Crystal record: Mg6Zn3HgS2Te8 (Cm)

Mg6Zn3HgS2Te8 was built from Cd3Zn2STe4 (R3m; itself made from CdTe by substitution) by replacing Cd by Mg, then replacing 25% of the Zn by Hg in an ordered pattern.

Method
Our DFT code relaxed the cell in PBEsol, with our DFT code's soft PAW datasets, plane waves to 420 eV, Gaussian smearing of 0.02 eV. A copy was also relaxed with the hybrid HSE06 (our DFT code).

Computing times, on virtual CPUs of a shared AMD EPYC server
Method | k-points | One run
PBEsol (our DFT code) | 5×3×5 | 2.5 min on 2 CPUs
mBEEF (VASP) | 5×3×5 | not given
r2SCAN (our DFT code) | 5×3×5 | 1.8 min on 2 CPUs
HSE06 (our DFT code) | 4×2×4 | 2 min on 6 CPUs
HSE06 (VASP) | 3×2×3 | not given
One run is the wall time to compute the 20-atom cell from scratch, at fixed geometry with those k-points, plus any analysis of its bands, orbitals and charges, which differs between methods. Semilocal runs correct the energies, forces and stresses of HSE06 (our DFT code) for a coarse k-mesh, and a single run's time leaves them out.

Spin-orbit coupling is left out of the properties listed below, though the crystal holds Hg and Te. The formation energy's elemental references include the S8 molecule. The HSE06 k-mesh is coarse, which can put its gap about 0.1 eV off.

Properties
Property | PBEsol | HSE06
Band gap (eV) | 0.54 | 1.38
Formation energy (eV/atom) | −0.645 | −0.844
Volume per atom (Å³) | 29.65 | 30.32

In PBEsol the gap is direct in this ordered cell; the valence edge is mainly Te p.

Stability
At 0 K, the machine-learned potential PET-MAD-S 1.6+D3(BJ) finds no imaginary vibration in a supercell of 40 atoms. Its PBEsol energy of mixing from Mg3Zn2STe4 and Mg3Hg2STe4 in the R3m structure is −4 meV/atom.

Structure
The crystal is monoclinic (Cm). Its primitive cell in POSCAR format:
Mg6Zn3HgS2Te8
1.0
2.1835 -3.7819 0
6.5448 3.7787 0.0008
0.0027 -2.5197 17.9698
S Hg Zn Mg Te
2 1 3 6 8
Direct
0.08 0.9532 0.8399
0.5776 0.495 0.8449
0.0964 0.3028 0.8073
0.5955 0.7976 0.8089
0.6946 0.096 0.6109
0.1939 0.6065 0.6121
0.0124 0.992 0.9753
0.51 0.5023 0.9799
0.2972 0.9009 0.4056
0.7968 0.4011 0.4064
0.9028 0.6987 0.1943
0.4055 0.1992 0.1891
0.1736 0.2749 0.6529
0.6693 0.7761 0.6615
0.7674 0.0764 0.4652
0.267 0.5785 0.466
0.3739 0.8783 0.2521
0.874 0.3727 0.252
0.9794 0.6754 0.0412
0.4827 0.1724 0.0346